Relaxed structures: HfZrTiGeO8

Biaxial strain was applied to HfZrTiGeO8 in the (001) plane. Positive strain is tensile. Indices refer to the conventional cell of the ordered crystal (I-4). The atoms and the rest of the lattice relaxed, so that the only stress is the imposed one.

HfZrTiGeO8 (I-4), +1% biaxial strain in the (001) plane, relaxed in PBE (VASP):
{"group": "I-4", "cell": {"a": 4.995, "c": 10.489}, "sites": [["Ge", "2c", 0, 0.5, 0.25], ["Hf", "2b", 0, 0, 0.5], ["O", "8g", 0.1781, 0.7197, 0.9169], ["O", "8g", 0.1789, 0.2432, 0.3348], ["Ti", "2a", 0, 0, 0], ["Zr", "2d", 0, 0.5, 0.75]]}

HfZrTiGeO8 (I-4), +2% biaxial strain in the (001) plane, relaxed in PBE (VASP):
{"group": "I-4", "cell": {"a": 5.044, "c": 10.409}, "sites": [["Ge", "2c", 0, 0.5, 0.25], ["Hf", "2b", 0, 0, 0.5], ["O", "8g", 0.176, 0.7193, 0.917], ["O", "8g", 0.1763, 0.2421, 0.3347], ["Ti", "2a", 0, 0, 0], ["Zr", "2d", 0, 0.5, 0.75]]}

HfZrTiGeO8 (I-4), +3% biaxial strain in the (001) plane, relaxed in PBE (VASP):
{"group": "I-4", "cell": {"a": 5.094, "c": 10.33}, "sites": [["Ge", "2c", 0, 0.5, 0.25], ["Hf", "2b", 0, 0, 0.5], ["O", "8g", 0.1732, 0.2409, 0.3348], ["O", "8g", 0.1736, 0.7191, 0.9169], ["Ti", "2a", 0, 0, 0], ["Zr", "2d", 0, 0.5, 0.75]]}

HfZrTiGeO8 (I-4), +3% biaxial strain in the (001) plane, other dimensions held, relaxed in PBE (VASP):
{"group": "I-4", "cell": {"a": 5.094, "c": 10.573}, "sites": [["Ge", "2c", 0, 0.5, 0.25], ["Hf", "2b", 0, 0, 0.5], ["O", "8g", 0.1752, 0.7186, 0.9187], ["O", "8g", 0.1753, 0.2406, 0.333], ["Ti", "2a", 0, 0, 0], ["Zr", "2d", 0, 0.5, 0.75]]}
